Relaxed structures: SnSiGe2

In SnSiGe2, every Si atom was replaced by C or Pb. Each began in the structure of SnSiGe2, and the atoms and the lattice relaxed within its symmetry.

SnSiGe2 (P-4m2), relaxed in LDA (Quantum ESPRESSO):
{"group": "P-4m2", "cell": {"a": 4.072, "c": 5.791}, "sites": [["Ge", "2g", 0, 0.5, 0.2743], ["Si", "1c", 0.5, 0.5, 0.5], ["Sn", "1a", 0, 0, 0]]}

SnCGe2 (P-4m2), unstable to distortion according to a learned potential, relaxed in LDA (Quantum ESPRESSO):
{"group": "P-4m2", "cell": {"a": 3.548, "c": 5.937}, "sites": [["C", "1c", 0.5, 0.5, 0.5], ["Ge", "2g", 0, 0.5, 0.3255], ["Sn", "1a", 0, 0, 0]]}

SnPbGe2 (P-4m2), relaxed in PBEsol (VASP):
{"group": "P-4m2", "cell": {"a": 4.396, "c": 6.22}, "sites": [["Ge", "2g", 0, 0.5, 0.2423], ["Pb", "1c", 0.5, 0.5, 0.5], ["Sn", "1a", 0, 0, 0]]}

SnPbGe2 (P-4m2), relaxed in LDA (Quantum ESPRESSO):
{"group": "P-4m2", "cell": {"a": 4.35, "c": 6.156}, "sites": [["Ge", "2g", 0, 0.5, 0.2425], ["Pb", "1c", 0.5, 0.5, 0.5], ["Sn", "1a", 0, 0, 0]]}

SnCGe2 (P-4m2), held on the lattice of SnSiGe2, relaxed in PBEsol (VASP):
{"group": "P-4m2", "cell": {"a": 4.108, "c": 5.838}, "sites": [["C", "1c", 0.5, 0.5, 0.5], ["Ge", "2g", 0, 0.5, 0.3173], ["Sn", "1a", 0, 0, 0]]}

SnCGe2 (P-4m2), held on the lattice of SnSiGe2, relaxed in LDA (Quantum ESPRESSO):
{"group": "P-4m2", "cell": {"a": 4.074, "c": 5.785}, "sites": [["C", "1c", 0.5, 0.5, 0.5], ["Ge", "2g", 0, 0.5, 0.3157], ["Sn", "1a", 0, 0, 0]]}
